Ba3PbTa2O9 (P-3m1)

Ba3PbTa2O9 was built from Ba3SrTa2O9 (P-3m1) by replacing Sr by Pb.

We optimised the atoms and lattice with plane-wave PBEsol in VASP, keeping the symmetry. We then ran the hybrid HSE06@PBE (GPAW) on the result. For comparison we relaxed it with the machine-learned potential MACE-MPA-0.

Computing times, on virtual CPUs of a shared server
Method | k-points | One run
PBEsol (VASP) | 5×5×4 | not given
r2SCAN (VASP) | 5×5×4 | not given
HSE06@PBE (GPAW) | 3×3×2 | 3.5 min on 6 CPUs
MACE-MPA-0 | n/a | under 1 s on 1 CPU
One run is the wall time to compute the 15-atom cell from scratch, at fixed geometry with those k-points, plus any analysis of its bands, orbitals and charges, which differs between methods.

A machine-learned potential finds that this structure, once disturbed, distorts and gains at least 6 meV per atom. Spin-orbit coupling is left out of the properties listed below, though the crystal holds Pb.

The crystal is trigonal (P-3m1). Its primitive cell in extended XYZ format, in Å:
15
Lattice="0 -5.1205 2.9563 0 5.1205 2.9563 -7.7991 0 0" pbc="T T T"
O 0 0 2.956
O 0 2.56 1.478
O 0 -2.56 1.478
O -5.541 -3.328 2.956
O -5.541 -0.896 4.36
O -5.541 -0.896 1.552
O -2.258 3.328 2.956
O -2.258 0.896 1.552
O -2.258 0.896 4.36
Pb -3.9 0 0
Ba -5.486 1.707 2.956
Ba 0 0 0
Ba -2.313 -1.707 2.956
Ta -1.256 1.707 2.956
Ta -6.543 -1.707 2.956

Property | PBEsol | HSE06@PBE | MACE-MPA-0
Band gap (eV) | 2.46 | 3.85 | n/a
Formation energy (eV/atom) | −2.784 | n/a | −2.849
Volume per atom (Å³) | 15.74 | n/a | 16.47
Bulk modulus (GPa) | n/a | n/a | 110

In PBEsol the gap is direct; the valence edge is mainly O p and Pb s; the conduction edge is mainly Ta d.

At 0 K, MACE-MPA-0 finds it unstable, with imaginary vibration at the zone centre (down to 101i cm⁻¹).